Relaxed structures: TaWMoN3

One point defect at a time was put into TaWMoN3: N vacancy (next to 2 Mo, 3 Ta and 1 W); Mo vacancy; Ta vacancy. The perfect cell has 24 atoms. Its lattice was held, and the atoms relaxed.

TaWMoN3 (Pmn21), relaxed in PBEsol (VASP):
{"group": "Pmn2_1", "cell": {"a": 2.877, "b": 8.55, "c": 4.991}, "sites": [["Mo", "2a", 0, 0.3346, 0.0029], ["N", "2a", 0, 0.1686, 0.337], ["N", "2a", 0, 0.4968, 0.3324], ["N", "2a", 0, 0.8324, 0.3296], ["Ta", "2a", 0, 0.0014, 0.0001], ["W", "2a", 0, 0.6641, 0.998]]}

A neutral N vacancy (next to 2 Mo, 3 Ta and 1 W) in TaWMoN3 (Pmn21), 24-atom cell, relaxed in PBEsol (VASP):
23
Lattice="-5.7547 0 0 2.8773 0 4.9915 0 8.5501 0" pbc="T T T"
N -2.88 1.456 1.646
N 0.002 1.456 1.646
N -2.862 4.266 1.67
N -0.016 4.266 1.67
N -2.884 7.079 1.674
N 0.006 7.079 1.674
Ta -1.439 0.007 2.497
Ta 1.439 0 2.5
Mo -1.439 2.865 2.503
Mo 1.439 2.862 2.496
W -1.439 5.684 2.493
W 1.439 5.687 2.495
N -1.439 4.223 4.144
N -1.439 1.47 4.179
N 1.439 1.474 4.173
N 1.439 4.336 4.164
N -1.439 7.087 4.154
W -2.877 2.87 4.99
W -0.001 2.87 4.99
Mo 0.004 5.694 4.991
Mo 2.873 5.694 4.991
Ta 0.006 8.53 4.99
Ta 2.872 8.53 4.99

A neutral Mo vacancy in TaWMoN3 (Pmn21), 24-atom cell, relaxed in PBEsol (VASP):
23
Lattice="-5.7547 0 0 2.8773 0 4.9915 0 8.5501 0" pbc="T T T"
Mo -2.877 5.695 0.004
Ta 0 8.454 0
N 0 1.445 1.646
N -2.877 1.493 1.652
N 0 4.232 1.677
N -2.877 4.365 1.657
N -2.877 7.049 1.677
N 0 7.121 1.71
Ta -1.419 0.003 2.505
Ta 1.419 0.003 2.505
Mo -1.418 2.864 2.507
Mo 1.418 2.864 2.507
W -1.44 5.689 2.506
W 1.44 5.689 2.506
N -1.436 4.214 4.146
N 1.436 4.214 4.146
N -1.413 7.128 4.129
N 1.413 7.128 4.129
N -1.44 1.46 4.173
N 1.44 1.46 4.173
W -2.877 2.927 4.985
W 0 2.874 4.97
Ta 0 8.538 4.969

A neutral Ta vacancy in TaWMoN3 (Pmn21), 24-atom cell, relaxed in PBEsol (VASP):
23
Lattice="-5.7547 0 0 2.8773 0 4.9915 0 8.5501 0" pbc="T T T"
Mo 0 5.758 0.004
N -2.877 1.419 1.648
N 0 4.3 1.648
N 0 1.526 1.669
N -2.877 4.3 1.661
N 0 7.021 1.698
N -2.877 7.12 1.679
Ta -1.419 0.009 2.507
Ta 1.419 0.009 2.507
Mo -1.407 2.856 2.515
Mo 1.407 2.856 2.515
W -1.415 5.687 2.511
W 1.415 5.687 2.511
N -1.425 7.028 4.139
N 1.425 7.028 4.139
N -1.421 1.528 4.163
N 1.421 1.528 4.163
N -1.45 4.251 4.165
N 1.45 4.251 4.165
W -2.877 2.802 4.987
W 0 2.863 4.965
Mo 0 5.695 4.954
Ta 0 8.541 4.968
